Computed properties of Ru2GeSi (Pmc21)

Ru2GeSi was derived from Ni2GeSi (Pmc21; itself made from NiSi by substitution) by replacing Ni by Ru.

PBEsol: plane-wave DFT (VASP), gave the structure
MACE-MPA-0: machine-learned potential, relaxed for itself

Computing times, on virtual CPUs of a shared server
Method | k-points | Work | Runs | Total CPU time
r2SCAN (VASP) | 12×7×8 | 5 cells of 8 atoms, fixed geometry | 16 | 93 min
MACE-MPA-0 | n/a | 5 cells of 8 atoms, relaxed, some with phonons and elastic constants | 188 | 1.7 min
This crystal was computed as one of a series. A total includes any relaxation, mostly from another method's geometry, and further runs for band edges, spin states, other properties or references, whose cells and meshes can differ.

The cell's proportions changed by 30% as it relaxed. The density of states is a broadened average over interpolated bands, and can be 20% or more from the value at the Fermi level itself.

The crystal is orthorhombic (Pmc21). Its primitive cell in fractional coordinates:
a, b, c = 2.981, 6.385, 5.841 Å; α, β, γ = 90°, 90°, 90°
Si 0 0.3052 0.1892
Si 0 0.6948 0.6892
Ru 0.5 0.446 0.4881
Ru 0 0.0557 0.508
Ru 0.5 0.554 0.9881
Ru 0 0.9443 0.008
Ge 0.5 0.1981 0.8147
Ge 0.5 0.8019 0.3147

Formation energy (eV/atom): PBEsol gives −0.410, MACE-MPA-0 gives −0.419
Volume per atom (Å³): PBEsol gives 13.90, MACE-MPA-0 gives 14.43
Bulk modulus (GPa): MACE-MPA-0 gives 194
Density of states at E_F (states/eV per atom): PBEsol gives 0.71

It has no band gap in PBEsol, and the states at the Fermi level are mainly Ru d.

At 0 K, MACE-MPA-0 finds no imaginary vibration in a supercell of 16 atoms.